Relaxed structures: BaSrZn2

In BaSrZn2, one Ba atom in 7 was replaced by La or Eu. All runs used one cell of 28 atoms, in which the atoms and the lattice relaxed.

BaSrZn2 (R3m), relaxed in PBEsol:
{"group": "R3m", "cell": {"a": 4.525, "c": 23.686}, "sites": [["Ba", "3a", 0, 0, 0.9994], ["Sr", "3a", 0, 0, 0.8282], ["Zn", "3a", 0, 0, 0.2432], ["Zn", "3a", 0, 0, 0.5763]]}

BaSrZn2 (R3m), relaxed in r2SCAN:
{"group": "R3m", "cell": {"a": 4.561, "c": 24.738}, "sites": [["Ba", "3a", 0, 0, 0.0011], ["Sr", "3a", 0, 0, 0.171], ["Zn", "3a", 0, 0, 0.4239], ["Zn", "3a", 0, 0, 0.7571]]}

BaSrZn2 (R3m), relaxed in HSE12:
{"group": "R3m", "cell": {"a": 4.702, "c": 24.134}, "sites": [["Ba", "3a", 0, 0, 0.0013], ["Sr", "3a", 0, 0, 0.171], ["Zn", "3a", 0, 0, 0.4238], ["Zn", "3a", 0, 0, 0.7569]]}

La substituting for Ba in BaSrZn2 (R3m), 1 in 7, relaxed in PBEsol:
{"group": "R3", "cell": {"a": 11.937, "c": 23.481}, "sites": [["Ba", "9b", 0.0509, 0.242, 0.6676], ["Ba", "9b", 0.1415, 0.7163, 0.0012], ["La", "3a", 0, 0, 0.9813], ["Sr", "3a", 0, 0, 0.8244], ["Sr", "9b", 0.049, 0.2381, 0.4959], ["Sr", "9b", 0.1466, 0.7135, 0.8272], ["Zn", "3a", 0, 0, 0.2464], ["Zn", "3a", 0, 0, 0.5784], ["Zn", "9b", 0.047, 0.2383, 0.244], ["Zn", "9b", 0.0477, 0.2378, 0.9101], ["Zn", "9b", 0.1418, 0.7147, 0.2437], ["Zn", "9b", 0.1421, 0.7129, 0.5764]]}

La substituting for Ba in BaSrZn2 (R3m), 1 in 7, relaxed in r2SCAN:
{"group": "R3", "cell": {"a": 12.061, "c": 24.452}, "sites": [["Ba", "9b", 0.0511, 0.2422, 0.6669], ["Ba", "9b", 0.1414, 0.7162, 0.0006], ["La", "3a", 0, 0, 0.9786], ["Sr", "3a", 0, 0, 0.8248], ["Sr", "9b", 0.0495, 0.2385, 0.4973], ["Sr", "9b", 0.1461, 0.7136, 0.8285], ["Zn", "3a", 0, 0, 0.246], ["Zn", "3a", 0, 0, 0.5785], ["Zn", "9b", 0.0469, 0.2383, 0.2437], ["Zn", "9b", 0.0482, 0.2382, 0.91], ["Zn", "9b", 0.1418, 0.7151, 0.2434], ["Zn", "9b", 0.142, 0.7129, 0.5765]]}

La substituting for Ba in BaSrZn2 (R3m), 1 in 7, relaxed in HSE06:
{"group": "R3", "cell": {"a": 12.349, "c": 24.007}, "sites": [["Ba", "9b", 0.051, 0.2427, 0.6672], ["Ba", "9b", 0.1414, 0.7163, 0.0007], ["La", "3a", 0, 0, 0.9785], ["Sr", "3a", 0, 0, 0.8237], ["Sr", "9b", 0.0496, 0.2379, 0.497], ["Sr", "9b", 0.1465, 0.7133, 0.8279], ["Zn", "3a", 0, 0, 0.2464], ["Zn", "3a", 0, 0, 0.5796], ["Zn", "9b", 0.0466, 0.2385, 0.2439], ["Zn", "9b", 0.048, 0.2375, 0.9099], ["Zn", "9b", 0.1413, 0.7148, 0.2439], ["Zn", "9b", 0.1425, 0.7127, 0.5764]]}

La substituting for Ba in BaSrZn2 (R3m), 1 in 7, relaxed in HSE12:
{"group": "R3", "cell": {"a": 12.395, "c": 23.936}, "sites": [["Ba", "9b", 0.0495, 0.808, 0.6662], ["Ba", "9b", 0.1414, 0.4237, 0.9997], ["La", "3a", 0, 0, 0.0223], ["Sr", "3a", 0, 0, 0.1765], ["Sr", "9b", 0.0464, 0.8131, 0.8384], ["Sr", "9b", 0.1452, 0.4289, 0.1692], ["Zn", "3a", 0, 0, 0.42], ["Zn", "3a", 0, 0, 0.7536], ["Zn", "9b", 0.046, 0.8093, 0.0904], ["Zn", "9b", 0.0482, 0.8078, 0.4227], ["Zn", "9b", 0.1412, 0.428, 0.4227], ["Zn", "9b", 0.144, 0.4291, 0.7569]]}

Eu substituting for Ba in BaSrZn2 (R3m), 1 in 7, spin-polarized, relaxed in PBEsol:
{"group": "R3", "cell": {"a": 11.922, "c": 23.525}, "sites": [["Ba", "9b", 0.0497, 0.8084, 0.6659], ["Ba", "9b", 0.1423, 0.4252, 0.9993], ["Eu", "3a", 0, 0, 0.0128], ["Sr", "3a", 0, 0, 0.174], ["Sr", "9b", 0.0469, 0.8125, 0.8397], ["Sr", "9b", 0.1441, 0.4287, 0.1714], ["Zn", "3a", 0, 0, 0.4221], ["Zn", "3a", 0, 0, 0.7548], ["Zn", "9b", 0.0464, 0.8097, 0.0903], ["Zn", "9b", 0.0482, 0.809, 0.423], ["Zn", "9b", 0.1423, 0.4284, 0.4229], ["Zn", "9b", 0.1438, 0.4296, 0.7567]]}

Eu substituting for Ba in BaSrZn2 (R3m), 1 in 7, spin-polarized, relaxed in r2SCAN (doubtful: the cells may be in different spin or electronic states, so their differences needn't come from the stated change):
{"group": "R3", "cell": {"a": 12.002, "c": 24.71}, "sites": [["Ba", "9b", 0.0504, 0.8107, 0.6662], ["Ba", "9b", 0.1427, 0.4249, 0], ["Eu", "3a", 0, 0, 0.0132], ["Sr", "3a", 0, 0, 0.1726], ["Sr", "9b", 0.0479, 0.8129, 0.8388], ["Sr", "9b", 0.1456, 0.4302, 0.1707], ["Zn", "3a", 0, 0, 0.4215], ["Zn", "3a", 0, 0, 0.7558], ["Zn", "9b", 0.0459, 0.8091, 0.0901], ["Zn", "9b", 0.0483, 0.8084, 0.4229], ["Zn", "9b", 0.1426, 0.4281, 0.4234], ["Zn", "9b", 0.1438, 0.4302, 0.7571]]}
